Crystal record: Nb3MoCo8 (P3m1)

The starting structure is that of NbCo2 (P6_3/mmc), with 1/4 of the Nb replaced by Mo in one ordered arrangement.

How was it computed?
The geometry is from r2SCAN (our DFT code, 500 eV cutoff) under symmetry constraints. Single-point runs followed with PBEsol+SOC (VASP). Values from PBEsol (our DFT code) follow a separate relaxation.

Computing times, on virtual CPUs of a shared AMD EPYC server
Method | k-points | One run
r2SCAN (our DFT code) | 7×7×4 | 94 s on 2 CPUs
r2SCAN (VASP) | 7×7×4 | not given
PBEsol (our DFT code) | 7×7×4 | 62 s on 2 CPUs
PBEsol+SOC (VASP) | 7×7×4 | not given
SCAN+rVV10 (VASP) | 7×7×4 | not given
r2SCAN (our DFT code, second run) | 7×7×4 | 2.3 min on 1 CPU
HSE06 (our DFT code) | 7×7×4 | 1.9 min on 16 CPUs
PBEsol+DMFT (w2dynamics) | 8×8×4 | not given
One run is the wall time to compute the 12-atom cell from scratch, at fixed geometry with those k-points, plus any analysis of its bands, orbitals and charges, which differs between methods. DMFT's k-points and times are for primitive cells, which can have fewer atoms, and one run covers its bands and all the iterations of its loop.

r2SCAN tends to overstate a metal's moments. The density of states is a broadened average over interpolated bands, and can be 20% or more from the value at the Fermi level itself. The spins were started parallel, and another order may lie lower.

What does the calculation predict?
Property | Method and value
Formation energy (eV/atom) | r2SCAN gives −0.064, PBEsol gives −0.154
Bulk modulus (GPa) | PBEsol gives 254
Density of states within 0.4 eV of E_F (states/eV per atom) | r2SCAN gives 1.11, PBEsol gives 1.51, PBEsol+SOC gives 1.58
Shear modulus (GPa) | PBEsol gives 110

The hybrid HSE06 in our DFT code disagrees on the density of states within 0.4 eV of E_F, giving 0.49 states/eV per atom. Local-orbital PBEsol in the program CP2K has no result, as it didn't converge within the allowed steps.

What is known of its stability?
At 0 K, PBEsol finds no imaginary vibration at the zone centre, though the hybrid HSE06 in our DFT code finds it unstable, with imaginary vibration at the zone centre (down to 419i cm⁻¹).

Where are the atoms?
The crystal is trigonal (P3m1). Its primitive cell in extended XYZ format, in Å:
12
Lattice="4.7715 0 0 -2.3857 -4.1322 0 0 0 -7.8276" pbc="T T T"
Co 2.386 -1.377 -3.924
Co 2.386 -1.377 -0.004
Co 1.17 -0.676 -5.881
Co 2.386 -2.781 -5.881
Co 3.601 -0.676 -5.881
Co -1.174 -2.077 -1.949
Co 0 -4.111 -1.949
Co 1.174 -2.077 -1.949
Nb 0 -2.755 -4.395
Nb 0 0 -3.381
Nb 0 -2.755 -7.415
Mo 0 0 -0.442